Relaxed structures: Zn3Ta2O8

In Zn3Ta2O8, one Zn atom in 6 (site 1 of 2) was replaced by Cd or In. All runs used one cell of 26 atoms, in which the atoms and the lattice relaxed.

Zn3Ta2O8 (C2/c), relaxed in r2SCAN:
{"group": "C2/c", "cell": {"a": 8.865, "b": 8.411, "c": 9.505, "beta": 116.1}, "sites": [["O", "8f", 0.04, 0.1014, 0.1045], ["O", "8f", 0.0547, 0.3639, 0.5905], ["O", "8f", 0.1501, 0.1345, 0.8552], ["O", "8f", 0.1968, 0.3767, 0.3547], ["Ta", "8f", 0.0813, 0.1424, 0.6272], ["Zn", "4e", 0, 0.2378, 0.25], ["Zn", "8f", 0.1579, 0.4779, 0.9954]]}

Zn3Ta2O8 (C2/c), relaxed in r2SCAN+D3(BJ):
{"group": "C2/c", "cell": {"a": 8.852, "b": 8.384, "c": 9.467, "beta": 116.27}, "sites": [["O", "8f", 0.0411, 0.1017, 0.1051], ["O", "8f", 0.0568, 0.3649, 0.5917], ["O", "8f", 0.1502, 0.1357, 0.8563], ["O", "8f", 0.1962, 0.3773, 0.3542], ["Ta", "8f", 0.0819, 0.1427, 0.6275], ["Zn", "4e", 0, 0.2378, 0.25], ["Zn", "8f", 0.1572, 0.4766, 0.9942]]}

Cd substituting for Zn (site 1 of 2) in Zn3Ta2O8 (C2/c), 1 in 6, relaxed in r2SCAN:
{"group": "C2", "cell": {"a": 8.932, "b": 8.43, "c": 9.624, "beta": 114.73}, "sites": [["Cd", "2a", 0, 0.2528, 0], ["O", "4c", 0.0349, 0.0966, 0.8417], ["O", "4c", 0.0475, 0.6345, 0.8357], ["O", "4c", 0.0492, 0.8937, 0.3593], ["O", "4c", 0.0518, 0.3609, 0.3385], ["O", "4c", 0.1459, 0.1325, 0.6015], ["O", "4c", 0.1498, 0.8702, 0.0978], ["O", "4c", 0.1965, 0.6217, 0.6071], ["O", "4c", 0.2177, 0.3875, 0.1227], ["Ta", "4c", 0.0694, 0.8576, 0.869], ["Ta", "4c", 0.0849, 0.1399, 0.3798], ["Zn", "2b", 0, 0.7579, 0.5], ["Zn", "4c", 0.1588, 0.4755, 0.75], ["Zn", "4c", 0.1636, 0.5241, 0.258]]}

Cd substituting for Zn (site 1 of 2) in Zn3Ta2O8 (C2/c), 1 in 6, relaxed in PBEsol:
{"group": "C2", "cell": {"a": 8.907, "b": 8.434, "c": 9.616, "beta": 114.71}, "sites": [["Cd", "2a", 0, 0.2519, 0], ["O", "4c", 0.0349, 0.0964, 0.8421], ["O", "4c", 0.0464, 0.6348, 0.8351], ["O", "4c", 0.0483, 0.8944, 0.3591], ["O", "4c", 0.0504, 0.3607, 0.3385], ["O", "4c", 0.1462, 0.1316, 0.6017], ["O", "4c", 0.15, 0.8709, 0.0979], ["O", "4c", 0.1962, 0.6221, 0.607], ["O", "4c", 0.2166, 0.3873, 0.1219], ["Ta", "4c", 0.069, 0.8578, 0.869], ["Ta", "4c", 0.0841, 0.1395, 0.3796], ["Zn", "2b", 0, 0.7582, 0.5], ["Zn", "4c", 0.1592, 0.4771, 0.7507], ["Zn", "4c", 0.1636, 0.5223, 0.2586]]}

Cd substituting for Zn (site 1 of 2) in Zn3Ta2O8 (C2/c), 1 in 6, relaxed in r2SCAN+D3(BJ):
{"group": "C2", "cell": {"a": 8.922, "b": 8.394, "c": 9.587, "beta": 114.85}, "sites": [["Cd", "2a", 0, 0.2533, 0], ["O", "4c", 0.0359, 0.0972, 0.842], ["O", "4c", 0.0495, 0.6333, 0.8372], ["O", "4c", 0.0504, 0.8932, 0.3597], ["O", "4c", 0.0537, 0.362, 0.3399], ["O", "4c", 0.1459, 0.1337, 0.6024], ["O", "4c", 0.1499, 0.869, 0.0987], ["O", "4c", 0.1959, 0.6211, 0.6067], ["O", "4c", 0.2175, 0.3881, 0.1227], ["Ta", "4c", 0.07, 0.8572, 0.8693], ["Ta", "4c", 0.0856, 0.1401, 0.3802], ["Zn", "2b", 0, 0.7577, 0.5], ["Zn", "4c", 0.1584, 0.474, 0.749], ["Zn", "4c", 0.1631, 0.5255, 0.2572]]}

In substituting for Zn (site 1 of 2) in Zn3Ta2O8 (C2/c), 1 in 6, relaxed in r2SCAN:
{"group": "C2", "cell": {"a": 8.942, "b": 8.461, "c": 9.633, "beta": 114.58}, "sites": [["In", "2a", 0, 0.2532, 0], ["O", "4c", 0.0344, 0.0982, 0.8425], ["O", "4c", 0.0441, 0.6348, 0.8334], ["O", "4c", 0.0517, 0.3599, 0.3391], ["O", "4c", 0.0523, 0.8941, 0.3597], ["O", "4c", 0.1452, 0.1306, 0.6016], ["O", "4c", 0.15, 0.8728, 0.0973], ["O", "4c", 0.1961, 0.6229, 0.6063], ["O", "4c", 0.22, 0.3861, 0.1235], ["Ta", "4c", 0.0643, 0.8562, 0.8677], ["Ta", "4c", 0.0856, 0.1397, 0.3809], ["Zn", "2b", 0, 0.7592, 0.5], ["Zn", "4c", 0.1578, 0.4775, 0.7503], ["Zn", "4c", 0.1652, 0.5211, 0.2596]]}

In substituting for Zn (site 1 of 2) in Zn3Ta2O8 (C2/c), 1 in 6, relaxed in PBEsol:
{"group": "C2", "cell": {"a": 8.919, "b": 8.469, "c": 9.628, "beta": 114.61}, "sites": [["In", "2a", 0, 0.2515, 0], ["O", "4c", 0.0357, 0.0975, 0.8426], ["O", "4c", 0.0428, 0.6352, 0.8331], ["O", "4c", 0.0499, 0.3595, 0.3384], ["O", "4c", 0.0518, 0.8946, 0.3596], ["O", "4c", 0.1455, 0.1295, 0.6018], ["O", "4c", 0.1501, 0.8742, 0.0974], ["O", "4c", 0.196, 0.6236, 0.6065], ["O", "4c", 0.219, 0.3862, 0.1222], ["Ta", "4c", 0.0639, 0.8564, 0.8677], ["Ta", "4c", 0.0847, 0.1392, 0.3806], ["Zn", "2b", 0, 0.7597, 0.5], ["Zn", "4c", 0.1581, 0.4797, 0.7511], ["Zn", "4c", 0.1653, 0.519, 0.26]]}

In substituting for Zn (site 1 of 2) in Zn3Ta2O8 (C2/c), 1 in 6, relaxed in r2SCAN+D3(BJ):
{"group": "C2", "cell": {"a": 8.931, "b": 8.427, "c": 9.595, "beta": 114.7}, "sites": [["In", "2a", 0, 0.2539, 0], ["O", "4c", 0.0352, 0.0988, 0.843], ["O", "4c", 0.0459, 0.6336, 0.8349], ["O", "4c", 0.0535, 0.3609, 0.3404], ["O", "4c", 0.0537, 0.8936, 0.3602], ["O", "4c", 0.1451, 0.1318, 0.6026], ["O", "4c", 0.1504, 0.8719, 0.0982], ["O", "4c", 0.1955, 0.6224, 0.6057], ["O", "4c", 0.2199, 0.3864, 0.1235], ["Ta", "4c", 0.0647, 0.8558, 0.868], ["Ta", "4c", 0.0863, 0.1398, 0.3813], ["Zn", "2b", 0, 0.7592, 0.5], ["Zn", "4c", 0.1572, 0.4762, 0.749], ["Zn", "4c", 0.1648, 0.5223, 0.2589]]}
